Relaxed structures: MnBiSbTe4

In a sheet of MnBiSbTe4, every Te atom was replaced by S or Se. Each began in the structure of MnBiSbTe4, and the atoms and the in-plane lattice relaxed within its symmetry.

A sheet of MnBiSbTe4, spin-polarized, relaxed in PBE (VASP):
7
Lattice="4.3039 0 0 -2.1519 3.7273 0 0 0 23.6937" pbc="T T F"
Te 0 0 6.451
Sb 0 2.485 8.13
Te 2.152 1.242 10.206
Mn 0 0 11.747
Te 0 2.485 13.278
Bi 2.152 1.242 15.472
Te 0 0 17.237

A sheet of MnBiSbS4, spin-polarized, relaxed in PBE (VASP):
7
Lattice="3.9001 0 0 -1.95 3.3776 0 0 0 22.423" pbc="T T F"
S 0 0 6.45
Sb 0 2.252 7.872
S 1.95 1.126 9.765
Mn 0 0 11.12
S 0 2.252 12.47
Bi 1.95 1.126 14.472
S 0 0 15.982

A sheet of MnBiSbSe4, spin-polarized, relaxed in PBE (VASP):
7
Lattice="4.0522 0 0 -2.0261 3.5094 0 0 0 22.9226" pbc="T T F"
Se 0 0 6.438
Sb 0 2.34 7.97
Se 2.026 1.17 9.943
Mn 0 0 11.368
Se 0 2.34 12.788
Bi 2.026 1.17 14.868
Se 0 0 16.484
